Relaxed structures: Ca3NF3

In Ca3NF3, every N atom was replaced by P or As. Each began in the structure of Ca3NF3, and the atoms and the lattice relaxed within its symmetry.

Ca3NF3 (P21/m), relaxed in r2SCAN (our DFT code):
{"group": "P2_1/m", "cell": {"a": 6.593, "b": 3.539, "c": 9.261, "beta": 101.31}, "sites": [["Ca", "2e", 0.08, 0.75, 0.373], ["Ca", "2e", 0.2225, 0.75, 0.9133], ["Ca", "2e", 0.402, 0.25, 0.6485], ["F", "2e", 0.0203, 0.75, 0.1132], ["F", "2e", 0.3509, 0.25, 0.386], ["F", "2e", 0.4547, 0.25, 0.8954], ["N", "2e", 0.1679, 0.75, 0.6481]]}

Ca3NF3 (P21/m), relaxed in r2SCAN+D3(BJ)-ATM (our DFT code):
{"group": "P2_1/m", "cell": {"a": 6.561, "b": 3.527, "c": 9.227, "beta": 101.32}, "sites": [["Ca", "2e", 0.0804, 0.75, 0.373], ["Ca", "2e", 0.2226, 0.75, 0.9139], ["Ca", "2e", 0.403, 0.25, 0.6487], ["F", "2e", 0.0219, 0.75, 0.1132], ["F", "2e", 0.3504, 0.25, 0.3855], ["F", "2e", 0.456, 0.25, 0.8956], ["N", "2e", 0.1682, 0.75, 0.6483]]}

Ca3NF3 (P21/m), relaxed in LDA (CP2K):
{"group": "P2_1/m", "cell": {"a": 6.499, "b": 3.487, "c": 9.123, "beta": 101.42}, "sites": [["Ca", "2e", 0.0822, 0.75, 0.3725], ["Ca", "2e", 0.2226, 0.75, 0.9157], ["Ca", "2e", 0.4045, 0.25, 0.6491], ["F", "2e", 0.0208, 0.75, 0.1127], ["F", "2e", 0.3506, 0.25, 0.3866], ["F", "2e", 0.4537, 0.25, 0.8967], ["N", "2e", 0.1678, 0.75, 0.6481]]}

Ca3PF3 (P21/m), unstable to distortion according to a learned potential, relaxed in PBEsol (our DFT code):
{"group": "P2_1/m", "cell": {"a": 7.289, "b": 4.152, "c": 9.555, "beta": 101.53}, "sites": [["Ca", "2e", 0.0999, 0.75, 0.3643], ["Ca", "2e", 0.1822, 0.75, 0.967], ["Ca", "2e", 0.4295, 0.25, 0.6461], ["F", "2e", 0.1085, 0.25, 0.9868], ["F", "2e", 0.2948, 0.75, 0.2011], ["F", "2e", 0.3706, 0.25, 0.4129], ["P", "2e", 0.1747, 0.75, 0.6749]]}

Ca3PF3 (P21/m), unstable to distortion according to a learned potential, relaxed in r2SCAN+D3(BJ)-ATM (our DFT code):
{"group": "P2_1/m", "cell": {"a": 7.277, "b": 4.157, "c": 9.618, "beta": 101.67}, "sites": [["Ca", "2e", 0.1022, 0.75, 0.3653], ["Ca", "2e", 0.183, 0.75, 0.9671], ["Ca", "2e", 0.43, 0.25, 0.6472], ["F", "2e", 0.1123, 0.25, 0.993], ["F", "2e", 0.2934, 0.75, 0.2013], ["F", "2e", 0.3672, 0.25, 0.4133], ["P", "2e", 0.1757, 0.75, 0.6766]]}

Ca3PF3 (P21/m), unstable to distortion according to a learned potential, relaxed in HSE06 (our DFT code):
{"group": "P2_1/m", "cell": {"a": 7.358, "b": 4.2, "c": 9.647, "beta": 101.59}, "sites": [["Ca", "2e", 0.0998, 0.75, 0.3658], ["Ca", "2e", 0.1802, 0.75, 0.9679], ["Ca", "2e", 0.4282, 0.25, 0.6476], ["F", "2e", 0.1116, 0.25, 0.9905], ["F", "2e", 0.2945, 0.75, 0.2021], ["F", "2e", 0.3698, 0.25, 0.4154], ["P", "2e", 0.1749, 0.75, 0.6772]]}

Ca3AsF3 (P21/m), unstable to distortion according to a learned potential, relaxed in PBEsol (our DFT code):
{"group": "P2_1/m", "cell": {"a": 7.416, "b": 4.194, "c": 9.678, "beta": 102.02}, "sites": [["As", "2e", 0.1796, 0.75, 0.6788], ["Ca", "2e", 0.0981, 0.75, 0.3645], ["Ca", "2e", 0.1806, 0.75, 0.9736], ["Ca", "2e", 0.4376, 0.25, 0.6448], ["F", "2e", 0.1096, 0.25, 0.9924], ["F", "2e", 0.2878, 0.75, 0.206], ["F", "2e", 0.3765, 0.25, 0.4143]]}

Ca3AsF3 (P21/m), unstable to distortion according to a learned potential, relaxed in r2SCAN+D3(BJ)-ATM (our DFT code):
{"group": "P2_1/m", "cell": {"a": 7.396, "b": 4.199, "c": 9.755, "beta": 102.7}, "sites": [["As", "2e", 0.1823, 0.75, 0.681], ["Ca", "2e", 0.0995, 0.75, 0.3656], ["Ca", "2e", 0.1817, 0.75, 0.9738], ["Ca", "2e", 0.4383, 0.25, 0.6459], ["F", "2e", 0.1118, 0.25, 0.9957], ["F", "2e", 0.2844, 0.75, 0.2064], ["F", "2e", 0.37, 0.25, 0.4146]]}

Ca3AsF3 (P21/m), unstable to distortion according to a learned potential, relaxed in HSE06 (our DFT code):
{"group": "P2_1/m", "cell": {"a": 7.496, "b": 4.248, "c": 9.777, "beta": 102.35}, "sites": [["As", "2e", 0.1814, 0.75, 0.6812], ["Ca", "2e", 0.0959, 0.75, 0.3654], ["Ca", "2e", 0.1787, 0.75, 0.9749], ["Ca", "2e", 0.4379, 0.25, 0.6457], ["F", "2e", 0.1113, 0.25, 0.9939], ["F", "2e", 0.2854, 0.75, 0.2076], ["F", "2e", 0.3766, 0.25, 0.4163]]}

Ca3AsF3 (P21/m), unstable to distortion according to a learned potential, relaxed in LDA (CP2K):
{"group": "P2_1/m", "cell": {"a": 7.468, "b": 4.12, "c": 9.459, "beta": 102.86}, "sites": [["As", "2e", 0.1849, 0.75, 0.6705], ["Ca", "2e", 0.0862, 0.75, 0.3503], ["Ca", "2e", 0.1826, 0.75, 0.9656], ["Ca", "2e", 0.4423, 0.25, 0.6421], ["F", "2e", 0.0751, 0.25, 0.9447], ["F", "2e", 0.2894, 0.75, 0.1996], ["F", "2e", 0.3827, 0.25, 0.4053]]}
